Relaxed structures: CoNi

In CoNi, every Ni atom was replaced by Rh or Pd. Each began in the structure of CoNi, and the atoms and the lattice relaxed within its symmetry.

CoNi (Pnma), spin-polarized, relaxed in r2SCAN:
{"group": "Pnma", "cell": {"a": 4.215, "b": 4.007, "c": 5.025}, "sites": [["Co", "4c", 0.0723, 0.25, 0.876], ["Ni", "4c", 0.0729, 0.25, 0.3748]]}

CoNi (Pnma), spin-polarized, relaxed in PBEsol:
{"group": "Pnma", "cell": {"a": 4.231, "b": 3.974, "c": 4.95}, "sites": [["Co", "4c", 0.0781, 0.25, 0.8749], ["Ni", "4c", 0.0798, 0.25, 0.3754]]}

CoNi (Pnma), spin-polarized, relaxed in HSEsol (doubtful: it relaxed to a cell whose proportions differ from the given one's by over 8%):
{"group": "Pnma", "cell": {"a": 4.031, "b": 3.993, "c": 5.367}, "sites": [["Co", "4c", 0.0263, 0.25, 0.8759], ["Ni", "4c", 0.0322, 0.25, 0.375]]}

CoRh (Pnma), spin-polarized, relaxed in PBEsol:
{"group": "Pnma", "cell": {"a": 4.502, "b": 4.16, "c": 5.174}, "sites": [["Co", "4c", 0.0779, 0.25, 0.8751], ["Rh", "4c", 0.0903, 0.25, 0.3741]]}

CoPd (Pnma), spin-polarized, relaxed in r2SCAN:
{"group": "Pnma", "cell": {"a": 4.565, "b": 4.282, "c": 5.365}, "sites": [["Co", "4c", 0.0681, 0.25, 0.8742], ["Pd", "4c", 0.0889, 0.25, 0.3756]]}

CoPd (Pnma), spin-polarized, relaxed in PBEsol:
{"group": "Pnma", "cell": {"a": 4.582, "b": 4.238, "c": 5.234}, "sites": [["Co", "4c", 0.0754, 0.25, 0.8741], ["Pd", "4c", 0.0952, 0.25, 0.3764]]}

CoPd (Pnma), spin-polarized, relaxed in HSEsol:
{"group": "Pnma", "cell": {"a": 4.665, "b": 4.341, "c": 5.327}, "sites": [["Co", "4c", 0.0792, 0.25, 0.8761], ["Pd", "4c", 0.0929, 0.25, 0.3768]]}

CoRh (Pnma), held on the lattice of CoNi, spin-polarized, relaxed in r2SCAN:
{"group": "Pnma", "cell": {"a": 4.215, "b": 4.008, "c": 5.026}, "sites": [["Co", "4c", 0.0752, 0.25, 0.8744], ["Rh", "4c", 0.0876, 0.25, 0.3754]]}

CoRh (Pnma), held on the lattice of CoNi, spin-polarized, relaxed in PBEsol:
{"group": "Pnma", "cell": {"a": 4.231, "b": 3.974, "c": 4.95}, "sites": [["Co", "4c", 0.0781, 0.25, 0.8744], ["Rh", "4c", 0.0923, 0.25, 0.375]]}

CoRh (Pnma), held on the lattice of CoNi, spin-polarized, relaxed in HSEsol (doubtful):
{"group": "Pnma", "cell": {"a": 4.031, "b": 3.993, "c": 5.365}, "sites": [["Co", "4c", 0.063, 0.25, 0.8713], ["Rh", "4c", 0.0743, 0.25, 0.3771]]}

CoRh (Pnma), held on the lattice of CoNi, spin-polarized, relaxed in HSE06 (doubtful):
{"group": "Pnma", "cell": {"a": 4.088, "b": 4.082, "c": 5.497}, "sites": [["Co", "4c", 0.042, 0.25, 0.8714], ["Rh", "4c", 0.053, 0.25, 0.3791]]}
